Relaxed structures: WPF

In WPF, every W atom was replaced by Cr, Mo or Te. Each began in the structure of WPF, and the atoms and the lattice relaxed within its symmetry.

MoPF (P-6m2), unstable to distortion according to a learned potential, relaxed in rev-vdW-DF2 (VASP):
{"group": "P-6m2", "cell": {"a": 2.845, "c": 12.721}, "sites": [["F", "2g", 0, 0, 0.379], ["Mo", "1a", 0, 0, 0], ["Mo", "1d", "1/3", "2/3", 0.5], ["P", "2h", "1/3", "2/3", 0.1493]]}

TePF (P-6m2), unstable to distortion according to a learned potential, relaxed in rev-vdW-DF2 (VASP):
{"group": "P-6m2", "cell": {"a": 3.236, "c": 12.53}, "sites": [["F", "2g", 0, 0, 0.3635], ["P", "2h", "1/3", "2/3", 0.1647], ["Te", "1a", 0, 0, 0], ["Te", "1d", "1/3", "2/3", 0.5]]}

CrPF (P-6m2), held on the lattice of WPF, spin-polarized, relaxed in rev-vdW-DF2 (VASP):
{"group": "P-6m2", "cell": {"a": 2.832, "c": 12.948}, "sites": [["Cr", "1a", 0, 0, 0], ["Cr", "1d", "1/3", "2/3", 0.5], ["F", "2g", 0, 0, 0.4026], ["P", "2h", "1/3", "2/3", 0.1333]]}
